Computed properties of Sn4Ge9Si3 (Cm)

The starting structure is that of Ge (P6_3/mmc), with 3/16 of the Ge replaced by Si and 1/4 of the Ge replaced by Sn in one ordered arrangement.

The geometry is from PBE (GPAW, 550 eV cutoff) under symmetry constraints. Single-point runs followed with the hybrid HSE06 (VASP). Values from the machine-learned potential MACE-MPA-0 follow a separate relaxation.

Computing times, on virtual CPUs of a shared server
Method | k-points | One run
PBE (GPAW) | 6×4×6 | 5.2 min on 8 CPUs
TPSS (VASP) | 6×4×6 | not given
HSE06 (VASP) | 3×2×3 | not given
MACE-MPA-0 | n/a | under 1 s on 1 CPU
One run is the wall time to compute the 16-atom cell from scratch, at fixed geometry with those k-points, plus any analysis of its bands, orbitals and charges, which differs between methods.

data_Sn4Ge9Si3
_symmetry_space_group_name_H-M 'Cm'
_symmetry_Int_Tables_number 8
_cell_length_a 28.35
_cell_length_b 4.178
_cell_length_c 7.255
_cell_angle_alpha 90
_cell_angle_beta 104.68
_cell_angle_gamma 90
loop_
_atom_site_label
_atom_site_fract_x
_atom_site_fract_y
_atom_site_fract_z
Si1 0.8241 0 0.1748
Si2 0.6699 0 0.3254
Si3 0.424 0 0.7463
Ge1 0.55 0 0.5504
Ge2 0.9475 0 0.9331
Ge3 0.1697 0 0.8507
Ge4 0.0787 0 0.7397
Ge5 0.2941 0 0.2937
Ge6 0.2008 0 0.2074
Ge7 0.4586 0 0.471
Ge8 0.3343 0 0.6463
Ge9 0.5803 0 0.2554
Sn1 0.8028 0 0.8028
Sn2 0.7009 0 0.6953
Sn3 0.9202 0 0.2623
Sn4 0.0442 0 0.0456

At 0 K, MACE-MPA-0 finds no imaginary vibration in a supercell of 32 atoms. In PBE it is unstable against its elements.

Band gap (eV): PBE gives 0.00, HSE06 gives 0.20
Formation energy (eV/atom): PBE gives 0.078, MACE-MPA-0 gives 0.066
Volume per atom (Å³): PBE gives 25.98, MACE-MPA-0 gives 25.50
Bulk modulus (GPa): MACE-MPA-0 gives 59

It has no band gap in PBE.